Computed properties of Ta3PdNi2 (P4/mmm)

Ta3PdNi2 was modelled from Ta3RhPt2 (P4/mmm) by replacing Rh by Pd, then replacing Pt by Ni.

We optimised the atoms and lattice with plane-wave r2SCAN in our DFT code, keeping the symmetry. For comparison we relaxed it with the hybrid HSE06 (our DFT code) and PBEsol (our DFT code).

Computing times, on virtual CPUs of a shared AMD EPYC server
Method | k-points | One run
r2SCAN (our DFT code) | 13×13×3 | 47 s on 1 CPU
r2SCAN (VASP) | 13×13×3 | not given
PBEsol (our DFT code) | 13×13×3 | 26 s on 1 CPU
r2SCAN (our DFT code, second run) | 13×13×3 | 25 s on 1 CPU
HSE06 (our DFT code) | 11×11×3 | 64 s on 4 CPUs
RPA@r2SCAN (VASP) | n/a | not given
One run is the wall time to compute the 6-atom cell from scratch, at fixed geometry with those k-points, plus any analysis of its bands, orbitals and charges, which differs between methods. The RPA's time for a cell covers about twenty starts of its program, on the primitive cell and several k-meshes, which count as one run.

The properties listed below are for a state with no moment on Ni. HSE06 tends to make a metal's bands too wide and its moments too large, so a GGA is often nearer to measurement. The density of states is a broadened average over interpolated bands, and can be 20% or more from the value at the Fermi level itself.

data_Ta3PdNi2
_symmetry_space_group_name_H-M 'P4/mmm'
_symmetry_Int_Tables_number 123
_cell_length_a 2.764
_cell_length_b 2.764
_cell_length_c 11.556
_cell_angle_alpha 90
_cell_angle_beta 90
_cell_angle_gamma 90
loop_
_atom_site_label
_atom_site_fract_x
_atom_site_fract_y
_atom_site_fract_z
Pd1 0.5 0.5 0.5
Ta1 0 0 0
Ta2 0 0 0.3192
Ni1 0.5 0.5 0.1612

At 0 K, PBEsol finds no imaginary vibration at the zone centre. The RPA's numerical error is about 5 meV per atom in a crystal with a clear gap and 15 in one without, or at times three times that, so it doesn't resolve smaller differences. Its formation energies count from magnetic elements whose own energies can be 0.1 to 0.2 eV per atom off. In RPA@r2SCAN (VASP), at the r2SCAN geometry, this crystal's formation energy from the elements is −0.182 eV/atom.

Property | Method and value
Formation energy (eV/atom) | r2SCAN gives −0.180, HSE06 gives −0.163, PBEsol gives −0.225
Volume per atom (Å³) | r2SCAN gives 14.71, HSE06 gives 14.67, PBEsol gives 14.49
Bulk modulus (GPa) | PBEsol gives 227
Density of states at E_F (states/eV per atom) | r2SCAN gives 0.93, HSE06 gives 0.69, PBEsol gives 0.95
Highest phonon at Γ (cm⁻¹) | HSE06 gives 226, PBEsol gives 232

It has no band gap in r2SCAN, and the states at the Fermi level are mainly Ta d and Ni d. It has none in HSE06 either. With 17×17×4 k-points in place of 13×13×3, r2SCAN gives a density of states at E_F of 0.85 states/eV per atom.